Crystal record: Fe3Rh3AsP2 (Pm)

Fe3Rh3AsP2 was modelled from Fe3Co3AsP2 (Pm; itself made from Fe2P by substitution) by replacing Co by Rh.

Method
The geometry is from PBE (VASP, 450 eV cutoff) under symmetry constraints. Values from the machine-learned potential MACE-MPA-0 follow a separate relaxation.

Computing times, on virtual CPUs of a shared server
Method | k-points | One run
PBE (VASP) | 7×9×6 | 2 min on 12 CPUs
MACE-MPA-0 | n/a | under 1 s on 1 CPU
One run is the wall time to compute the 9-atom cell from scratch, at fixed geometry with those k-points, plus any analysis of its bands, orbitals and charges, which differs between methods.

The density of states is a broadened average over interpolated bands, and can be 20% or more from the value at the Fermi level itself. The formation energy's elemental references include orthorhombic P. The spins were started parallel, and another order may lie lower.

Properties
Property | PBE | MACE-MPA-0
Formation energy (eV/atom) | −0.421 | −0.452
Spin moment per atom (μB) | 0.69 | n/a
Volume per atom (Å³) | 13.05 | 13.06
Bulk modulus (GPa) | n/a | 187
Density of states at E_F (states/eV per atom) | 0.69 | n/a

It has no band gap in PBE, and the states at the Fermi level are mainly Fe d and Rh d.

Stability
At 0 K, MACE-MPA-0 finds no imaginary vibration in a supercell of 72 atoms.

Structure
The crystal is monoclinic (Pm). Its primitive cell in JSON:
{"lattice_angstrom": [[6.1209, 0.0, -0.1525], [0.0, 3.5439, 0.0], [-3.194, 0.0, 5.4936]], "species": ["P", "P", "Fe", "Fe", "Fe", "Rh", "Rh", "Rh", "As"], "fractional": [[0.3314, 0.0, 0.6689], [0.9978, 0.5, 0.9993], [0.5799, 0.5, 0.6447], [0.4096, 0.5, 0.9874], [0.734, 0.0, 0.9839], [0.0046, 0.5, 0.3885], [0.2667, 0.0, 0.2649], [0.9999, 0.0, 0.746], [0.6761, 0.0, 0.3165]]}